Relaxed structures: GeSi2O6

Biaxial strain was applied to GeSi2O6 in the (001) plane. Positive strain is tensile. Indices refer to the conventional cell of the ordered crystal (C2). On the hexagonal axes of the simpler crystal in which Si and Ge aren't told apart, (001) is of the type {0001}. The atoms and the rest of the lattice relaxed, so that the only stress is the imposed one.

GeSi2O6 (C2), -0.5% biaxial strain in the (001) plane, relaxed in PBE (VASP):
{"group": "C2", "cell": {"a": 8.763, "b": 4.98, "c": 5.586, "beta": 90.65}, "sites": [["Ge", "2a", 0, 0.5305, 0], ["O", "4c", 0.0668, 0.328, 0.7665], ["O", "4c", 0.1436, 0.7392, 0.1165], ["O", "4c", 0.2126, 0.9339, 0.5506], ["Si", "4c", 0.2319, 0.2336, 0.6629]]}

GeSi2O6 (C2), +0.5% biaxial strain in the (001) plane, relaxed in PBE (VASP):
{"group": "C2", "cell": {"a": 8.851, "b": 5.03, "c": 5.565, "beta": 90.71}, "sites": [["Ge", "2a", 0, 0.5279, 0], ["O", "4c", 0.0697, 0.3259, 0.7695], ["O", "4c", 0.1416, 0.7352, 0.1182], ["O", "4c", 0.2135, 0.94, 0.5468], ["Si", "4c", 0.233, 0.235, 0.6632]]}

GeSi2O6 (C2), +1% biaxial strain in the (001) plane, relaxed in PBE (VASP):
{"group": "C2", "cell": {"a": 8.895, "b": 5.055, "c": 5.554, "beta": 90.74}, "sites": [["Ge", "2a", 0, 0.5265, 0], ["O", "4c", 0.0711, 0.3247, 0.7711], ["O", "4c", 0.1405, 0.7333, 0.1192], ["O", "4c", 0.214, 0.9431, 0.5448], ["Si", "4c", 0.2335, 0.2357, 0.6633]]}

GeSi2O6 (C2), +1% biaxial strain in the (001) plane, other dimensions held, relaxed in PBE (VASP):
{"group": "C2", "cell": {"a": 8.895, "b": 5.055, "c": 5.576, "beta": 90.69}, "sites": [["Ge", "2a", 0, 0.526, 0], ["O", "4c", 0.0717, 0.3244, 0.7721], ["O", "4c", 0.1399, 0.7326, 0.1206], ["O", "4c", 0.214, 0.944, 0.5439], ["Si", "4c", 0.2339, 0.236, 0.6632]]}
